Relaxed structures: Co3C2Se2O10

One point defect at a time was put into Co3C2Se2O10: Co vacancy (site 2 of 2); Co-on-Se antisite. The perfect cell has 34 atoms. Its lattice was held, and the atoms relaxed.

Co3C2Se2O10 (C2/m), spin-polarized, relaxed in r2SCAN:
{"group": "C2/m", "cell": {"a": 9.167, "b": 6.466, "c": 7.786, "beta": 116.99}, "sites": [["C", "4i", 0.0435, 0, 0.4347], ["Co", "2a", 0, 0, 0], ["Co", "4i", 0.1915, 0.5, 0.1805], ["O", "4i", 0.0502, 0, 0.7449], ["O", "4i", 0.0582, 0.5, 0.8782], ["O", "4i", 0.1962, 0, 0.5169], ["O", "8j", 0.1958, 0.189, 0.1534], ["Se", "4i", 0.1579, 0.5, 0.7405]]}

Co3C2Se2O10 (C2/m), spin-polarized, relaxed in PBEsol:
{"group": "C2/m", "cell": {"a": 9.102, "b": 6.341, "c": 7.652, "beta": 116.98}, "sites": [["C", "4i", 0.0426, 0, 0.4335], ["Co", "2a", 0, 0, 0], ["Co", "4i", 0.191, 0.5, 0.1791], ["O", "4i", 0.0535, 0, 0.7501], ["O", "4i", 0.0586, 0.5, 0.8773], ["O", "4i", 0.1974, 0, 0.5158], ["O", "8j", 0.189, 0.1918, 0.1538], ["Se", "4i", 0.1578, 0.5, 0.7341]]}

Co3C2Se2O10 (C2/m), spin-polarized, relaxed in r2SCAN+rVV10:
{"group": "C2/m", "cell": {"a": 9.106, "b": 6.424, "c": 7.712, "beta": 116.53}, "sites": [["C", "4i", 0.044, 0, 0.4343], ["Co", "2a", 0, 0, 0], ["Co", "4i", 0.1913, 0.5, 0.1803], ["O", "4i", 0.0491, 0, 0.746], ["O", "4i", 0.0569, 0.5, 0.8761], ["O", "4i", 0.1973, 0, 0.5165], ["O", "8j", 0.1957, 0.1901, 0.1528], ["Se", "4i", 0.1579, 0.5, 0.7375]]}

A neutral Co vacancy (site 2 of 2) in Co3C2Se2O10 (C2/m), 34-atom cell, spin-polarized, relaxed in PBEsol (doubtful):
33
Lattice="0 -6.3407 0 -1.0162 -3.1704 -6.8287 9.1016 0 0.0851" pbc="T T T"
O 2.525 -3.17 -6.001
O 0.128 -8.298 -5.847
O 4.686 -7.57 -5.83
O 4.686 -5.111 -5.83
O 0.128 -4.383 -5.847
Co 4.659 -3.17 -5.671
Co 0.023 -6.341 -5.538
O 7.116 -6.341 -5.443
O 6.782 -3.17 -5.315
Se 1.096 -3.17 -5.033
O 2.029 -6.341 -4.879
Se 5.576 -6.341 -4.856
C 7.066 -3.17 -4.042
O 4.664 -3.17 -3.767
C 2.234 -6.341 -3.636
O 8.164 -3.17 -3.503
O -0.1 -6.341 -3.366
C 5.788 -3.17 -3.16
O 3.364 -6.341 -3.065
C 0.986 -6.341 -2.752
O 5.963 -3.17 -1.924
Se 2.397 -3.17 -1.729
Se 7.011 -6.341 -1.618
O 1.215 -6.341 -1.488
Co 3.419 -6.341 -1.101
O 3.514 -4.405 -1.047
O 3.514 -1.936 -1.047
O 7.955 -5.138 -0.827
O 7.955 -1.203 -0.827
O 5.51 -6.341 -0.705
O 1.081 -3.17 -0.74
Co 4.831 -3.17 -0.273
Co 9.064 -6.341 0.083

A neutral Co vacancy (site 2 of 2) in Co3C2Se2O10 (C2/m), 34-atom cell, spin-polarized, relaxed in r2SCAN+rVV10:
33
Lattice="0 -6.4242 0 -1.0302 -3.2121 -6.9123 9.1059 0 0.1038" pbc="T T T"
O 2.516 -3.212 -6.021
O 0.146 -8.429 -5.872
O 0.146 -4.42 -5.872
O 4.744 -7.638 -5.817
O 4.744 -5.211 -5.817
Co 4.632 -3.212 -5.657
Co -0.027 -6.424 -5.634
O 7.16 -6.424 -5.542
O 6.698 -3.212 -5.225
O 2.044 -6.424 -5.078
Se 1.099 -3.212 -5.082
Se 5.618 -6.424 -4.904
C 6.994 -3.212 -3.958
C 2.297 -6.424 -3.844
O 4.602 -3.212 -3.636
O -0.036 -6.424 -3.495
O 8.099 -3.212 -3.453
O 3.419 -6.424 -3.29
C 5.727 -3.212 -3.054
C 1.068 -6.424 -2.92
O 5.933 -3.212 -1.828
O 1.311 -6.424 -1.672
Se 6.961 -6.424 -1.656
Se 2.405 -3.212 -1.709
Co 3.458 -6.424 -1.182
O 3.457 -4.439 -1.046
O 3.457 -1.985 -1.046
O 7.872 -5.199 -0.898
O 7.872 -1.225 -0.898
O 5.485 -6.424 -0.742
O 1.114 -3.212 -0.684
Co 4.839 -3.212 -0.2
Co 9.02 -6.424 0.094

A neutral Co-on-Se antisite in Co3C2Se2O10 (C2/m), 34-atom cell, spin-polarized, relaxed in PBEsol:
34
Lattice="0 -6.3407 0 -1.0162 -3.1704 -6.8287 9.1016 0 0.0851" pbc="T T T"
Co 3.524 -6.341 -6.76
Co 8.091 -3.17 -6.524
O 7.09 -6.341 -5.897
O 2.848 -3.17 -5.873
O 0.053 -8.149 -5.785
O 0.053 -4.533 -5.785
O 4.689 -7.557 -5.725
O 4.689 -5.124 -5.725
Co 0.083 -6.341 -5.64
Co 1.164 -3.17 -5.648
Co 4.645 -3.17 -5.56
O 2.18 -6.341 -5.115
O 6.658 -3.17 -5.026
Se 5.695 -6.341 -4.935
C 2.398 -6.341 -3.861
C 6.909 -3.17 -3.763
O 0.03 -6.341 -3.558
O 4.552 -3.17 -3.441
O 3.502 -6.341 -3.262
O 8.031 -3.17 -3.22
C 1.145 -6.341 -2.98
C 5.67 -3.17 -2.869
Se 2.386 -3.17 -1.792
O 1.364 -6.341 -1.728
Se 7.009 -6.341 -1.717
O 5.91 -3.17 -1.619
Co 3.379 -6.341 -1.076
Co 8.011 -3.17 -1.128
O 3.381 -4.384 -0.976
O 3.381 -1.956 -0.976
O 7.961 -5.123 -0.909
O 7.961 -1.217 -0.909
O 5.573 -6.341 -0.804
O 0.971 -3.17 -0.841

A neutral Co-on-Se antisite in Co3C2Se2O10 (C2/m), 34-atom cell, spin-polarized, relaxed in r2SCAN+rVV10:
34
Lattice="0 -6.4242 0 -1.0302 -3.2121 -6.9123 9.1059 0 0.1038" pbc="T T T"
Co 3.511 -6.424 -6.832
Co 8.051 -3.212 -6.649
O 7.101 -6.424 -5.978
O 0.028 -8.27 -5.827
O 4.761 -7.647 -5.775
O 4.761 -5.202 -5.775
O 0.028 -4.578 -5.827
O 2.806 -3.212 -5.834
Co 0.014 -6.424 -5.69
Co 1.13 -3.212 -5.558
Co 4.67 -3.212 -5.577
O 2.133 -6.424 -5.175
Se 5.715 -6.424 -5.016
O 6.695 -3.212 -5.026
C 2.368 -6.424 -3.931
C 6.95 -3.212 -3.776
O 0.01 -6.424 -3.581
O 3.484 -6.424 -3.362
O 4.594 -3.212 -3.445
O 8.066 -3.212 -3.232
C 1.126 -6.424 -3.016
C 5.7 -3.212 -2.872
O 1.364 -6.424 -1.773
Se 2.367 -3.212 -1.792
Se 6.98 -6.424 -1.72
O 5.929 -3.212 -1.626
Co 3.489 -6.424 -1.245
Co 8.02 -3.212 -1.141
O 3.316 -4.439 -1.015
O 3.316 -1.985 -1.015
O 7.911 -5.209 -0.923
O 0.958 -3.212 -0.855
O 7.911 -1.215 -0.923
O 5.544 -6.424 -0.822
